Relaxed structures: Pd5Ni3

The amount of Co in Pd5Ni3 was varied, by putting it in place of one Ni atom (site 2 of 2) in cells of 32 and 16 atoms. In each cell the atoms and the lattice relaxed.

Pd5Ni3 (P4/mmm), spin-polarized, relaxed in r2SCAN:
{"group": "P4/mmm", "cell": {"a": 2.732, "c": 14.412}, "sites": [["Ni", "1a", 0, 0, 0], ["Ni", "2h", 0.5, 0.5, 0.3785], ["Pd", "1b", 0, 0, 0.5], ["Pd", "2g", 0, 0, 0.2602], ["Pd", "2h", 0.5, 0.5, 0.1184]]}

Co substituting for Ni (site 2 of 2) in Pd5Ni3 (P4/mmm), 8.33% Co, spin-polarized, relaxed in PBEsol:
{"group": "I4mm", "cell": {"a": 5.375, "c": 29.068}, "sites": [["Co", "2a", 0, 0, 0.4391], ["Ni", "2a", 0, 0, 0.0608], ["Ni", "2a", 0, 0, 0.5606], ["Ni", "2a", 0, 0, 0.9396], ["Ni", "4b", 0, 0.5, 0.0605], ["Ni", "4b", 0, 0.5, 0.4396], ["Ni", "8c", 0.2497, 0.2497, 0.2499], ["Pd", "2a", 0, 0, 0.1902], ["Pd", "2a", 0, 0, 0.3098], ["Pd", "2a", 0, 0, 0.6902], ["Pd", "2a", 0, 0, 0.8095], ["Pd", "4b", 0, 0.5, 0.1902], ["Pd", "4b", 0, 0.5, 0.3098], ["Pd", "8c", 0.2497, 0.2497, 0.5], ["Pd", "8c", 0.25, 0.25, 0.6205], ["Pd", "8c", 0.25, 0.25, 0.3796]]}

Co substituting for Ni (site 2 of 2) in Pd5Ni3 (P4/mmm), 16.7% Co, spin-polarized, relaxed in r2SCAN (doubtful):
16
Lattice="-2.7349 2.7349 0 -2.7349 -2.7349 0 2.7349 0 14.4394" pbc="T T T"
Pd -1.367 -1.367 1.695
Pd -1.367 1.367 1.698
Pd -2.735 0 3.746
Pd 0 0 3.746
Co -1.367 -1.367 5.47
Ni -1.367 1.367 5.467
Pd -2.735 0 7.236
Pd 0 0 7.236
Ni -1.367 -1.367 8.987
Ni -1.367 1.367 8.985
Pd -2.735 0 10.685
Pd 0 0 10.685
Pd -1.367 -1.367 12.728
Pd -1.367 1.367 12.729
Ni -2.735 0 14.431
Ni 0 0 14.431

Co substituting for Ni (site 2 of 2) in Pd5Ni3 (P4/mmm), 16.7% Co, spin-polarized, relaxed in PBEsol:
16
Lattice="-2.6898 2.6898 0 -2.6898 -2.6898 0 2.6898 0 14.5219" pbc="T T T"
Pd -1.345 -1.345 1.725
Pd -1.345 1.345 1.737
Pd -2.69 0 3.763
Pd 0 0 3.763
Co -1.345 -1.345 5.494
Ni -1.345 1.345 5.505
Pd -2.69 0 7.259
Pd 0 0 7.259
Ni -1.345 -1.345 9.034
Ni -1.345 1.345 9.02
Pd -2.69 0 10.764
Pd 0 0 10.764
Pd -1.345 -1.345 12.783
Pd -1.345 1.345 12.791
Ni -2.69 0 14.518
Ni 0 0 14.518
